Trigonal Y4CdAs4S from first principles

The starting structure is that of CdIn4As4S (R3m), with In replaced by Y.

Structure relaxed by PBE in the program VASP. Relaxed separately: the machine-learned potential PET-OMat-S.

Computing times, on virtual CPUs of a shared server
Method | k-points | One run
PBE (VASP) | 7×7×7 | 5.4 min on 2 CPUs
PET-OMat-S | n/a | under 1 s on 1 CPU
One run is the wall time to compute the 10-atom cell from scratch, at fixed geometry with those k-points, plus any analysis of its bands, orbitals and charges, which differs between methods.

The formation energy's elemental references include the S8 molecule.

Property | PBE | PET-OMat-S
Band gap (eV) | 1.07 | n/a
Formation energy (eV/atom) | −0.950 | −0.950
Volume per atom (Å³) | 32.57 | 32.67
Bulk modulus (GPa) | n/a | 45
Harmonic-mean electron mass (m_e) | 0.352 | n/a
Harmonic-mean hole mass (m_e) | 1.77 | n/a
Highest TO phonon at Γ (cm⁻¹) | 311 | 307

In PBE the gap is indirect.

At 0 K, PBE finds no imaginary vibration at the zone centre.

Trigonal, R3m (No. 160, hexagonal axes), with a = 4.518 Å, c = 55.281 Å
S 3a (0, 0, 0.6506)
As 3a (0, 0, 0.0471), 3a (0, 0, 0.4483), 3a (0, 0, 0.8503), 3a (0, 0, 0.2522)
Y 3a (0, 0, 0.3974), 3a (0, 0, 0.7994), 3a (0, 0, 0.2014), 3a (0, 0, 0.6033)
Cd 3a (0, 0, 0.9998)

Cd has 1 As at 2.61 and 3 S at 2.75 Å.